Relaxed structures: Ga2AlN3

In Ga2AlN3, every N atom was replaced by P, As, Sb or Bi. Each began in the structure of Ga2AlN3, and the atoms and the lattice relaxed within its symmetry.

Ga2AlN3 (P63mc), relaxed in PBE+D3(BJ) (CP2K):
{"group": "P6_3mc", "cell": {"a": 3.173, "c": 15.474}, "sites": [["Al", "2b", "1/3", "2/3", 0.3327], ["Ga", "2b", "1/3", "2/3", 0.6681], ["Ga", "2b", "1/3", "2/3", 0.9981], ["N", "2b", "1/3", "2/3", 0.1254], ["N", "2b", "1/3", "2/3", 0.4549], ["N", "2b", "1/3", "2/3", 0.7959]]}

Ga2AlP3 (P63mc), relaxed in PBE (VASP):
{"group": "P6_3mc", "cell": {"a": 3.883, "c": 19.176}, "sites": [["Al", "2b", "1/3", "2/3", 0.3332], ["Ga", "2b", "1/3", "2/3", 0.0002], ["Ga", "2b", "1/3", "2/3", 0.667], ["P", "2b", "1/3", "2/3", 0.125], ["P", "2b", "1/3", "2/3", 0.4579], ["P", "2b", "1/3", "2/3", 0.7918]]}

Ga2AlP3 (P63mc), relaxed in PBE+D3(BJ) (CP2K):
{"group": "P6_3mc", "cell": {"a": 3.848, "c": 19.031}, "sites": [["Al", "2b", "1/3", "2/3", 0.3333], ["Ga", "2b", "1/3", "2/3", 0.0002], ["Ga", "2b", "1/3", "2/3", 0.6671], ["P", "2b", "1/3", "2/3", 0.1249], ["P", "2b", "1/3", "2/3", 0.4577], ["P", "2b", "1/3", "2/3", 0.7919]]}

Ga2AlAs3 (P63mc), relaxed in PBE+D3(BJ) (CP2K):
{"group": "P6_3mc", "cell": {"a": 4.01, "c": 19.837}, "sites": [["Al", "2b", "1/3", "2/3", 0.3332], ["As", "2b", "1/3", "2/3", 0.1249], ["As", "2b", "1/3", "2/3", 0.4576], ["As", "2b", "1/3", "2/3", 0.792], ["Ga", "2b", "1/3", "2/3", 0.0003], ["Ga", "2b", "1/3", "2/3", 0.6671]]}

Ga2AlSb3 (P63mc), relaxed in PBE+D3(BJ) (CP2K):
{"group": "P6_3mc", "cell": {"a": 4.34, "c": 21.5}, "sites": [["Al", "2b", "1/3", "2/3", 0.3333], ["Ga", "2b", "1/3", "2/3", 0.0006], ["Ga", "2b", "1/3", "2/3", 0.6669], ["Sb", "2b", "1/3", "2/3", 0.1248], ["Sb", "2b", "1/3", "2/3", 0.458], ["Sb", "2b", "1/3", "2/3", 0.7914]]}

Ga2AlBi3 (P63mc), relaxed in PBE+D3(BJ) (CP2K):
{"group": "P6_3mc", "cell": {"a": 4.508, "c": 22.207}, "sites": [["Al", "2b", "1/3", "2/3", 0.3333], ["Bi", "2b", "1/3", "2/3", 0.1253], ["Bi", "2b", "1/3", "2/3", 0.4586], ["Bi", "2b", "1/3", "2/3", 0.7912], ["Ga", "2b", "1/3", "2/3", 0.0008], ["Ga", "2b", "1/3", "2/3", 0.6658]]}
